Relaxed structures: PdAl

Hydrostatic pressure was applied to PdAl. The atoms and the lattice relaxed at each pressure.

PdAl (Pm-3m), relaxed in revPBE (Quantum ESPRESSO):
{"group": "Pm-3m", "cell": {"a": 3.09}, "sites": [["Al", "1a", 0, 0, 0], ["Pd", "1b", 0.5, 0.5, 0.5]]}

PdAl (Pm-3m), relaxed in rSCAN (GPAW):
{"group": "Pm-3m", "cell": {"a": 3.055}, "sites": [["Al", "1a", 0, 0, 0], ["Pd", "1b", 0.5, 0.5, 0.5]]}

PdAl (Pm-3m), relaxed in PBEsol (CP2K):
{"group": "Pm-3m", "cell": {"a": 3.057}, "sites": [["Al", "1a", 0, 0, 0], ["Pd", "1b", 0.5, 0.5, 0.5]]}

PdAl (Pm-3m), at 5 GPa, relaxed in r2SCAN (VASP):
{"group": "Pm-3m", "cell": {"a": 3.024}, "sites": [["Al", "1a", 0, 0, 0], ["Pd", "1b", 0.5, 0.5, 0.5]]}

PdAl (Pm-3m), at 5 GPa, relaxed in revPBE (Quantum ESPRESSO):
{"group": "Pm-3m", "cell": {"a": 3.058}, "sites": [["Al", "1a", 0, 0, 0], ["Pd", "1b", 0.5, 0.5, 0.5]]}

PdAl (Pm-3m), at 5 GPa, relaxed in rSCAN (GPAW):
{"group": "Pm-3m", "cell": {"a": 3.026}, "sites": [["Al", "1a", 0, 0, 0], ["Pd", "1b", 0.5, 0.5, 0.5]]}

PdAl (Pm-3m), at 5 GPa, relaxed in PBEsol (CP2K):
{"group": "Pm-3m", "cell": {"a": 3.028}, "sites": [["Al", "1a", 0, 0, 0], ["Pd", "1b", 0.5, 0.5, 0.5]]}

PdAl (Pm-3m), at 10 GPa, relaxed in r2SCAN (VASP):
{"group": "Pm-3m", "cell": {"a": 2.999}, "sites": [["Al", "1a", 0, 0, 0], ["Pd", "1b", 0.5, 0.5, 0.5]]}

PdAl (Pm-3m), at 10 GPa, relaxed in revPBE (Quantum ESPRESSO):
{"group": "Pm-3m", "cell": {"a": 3.03}, "sites": [["Al", "1a", 0, 0, 0], ["Pd", "1b", 0.5, 0.5, 0.5]]}

PdAl (Pm-3m), at 10 GPa, relaxed in rSCAN (GPAW):
{"group": "Pm-3m", "cell": {"a": 3.001}, "sites": [["Al", "1a", 0, 0, 0], ["Pd", "1b", 0.5, 0.5, 0.5]]}

PdAl (Pm-3m), at 10 GPa, relaxed in PBEsol (CP2K):
{"group": "Pm-3m", "cell": {"a": 3.003}, "sites": [["Al", "1a", 0, 0, 0], ["Pd", "1b", 0.5, 0.5, 0.5]]}

PdAl (Pm-3m), at 20 GPa, relaxed in r2SCAN (VASP):
{"group": "Pm-3m", "cell": {"a": 2.958}, "sites": [["Al", "1a", 0, 0, 0], ["Pd", "1b", 0.5, 0.5, 0.5]]}

PdAl (Pm-3m), at 20 GPa, relaxed in revPBE (Quantum ESPRESSO):
{"group": "Pm-3m", "cell": {"a": 2.983}, "sites": [["Al", "1a", 0, 0, 0], ["Pd", "1b", 0.5, 0.5, 0.5]]}

PdAl (Pm-3m), at 20 GPa, relaxed in rSCAN (GPAW):
{"group": "Pm-3m", "cell": {"a": 2.959}, "sites": [["Al", "1a", 0, 0, 0], ["Pd", "1b", 0.5, 0.5, 0.5]]}

PdAl (Pm-3m), at 20 GPa, relaxed in PBEsol (CP2K):
{"group": "Pm-3m", "cell": {"a": 2.96}, "sites": [["Al", "1a", 0, 0, 0], ["Pd", "1b", 0.5, 0.5, 0.5]]}
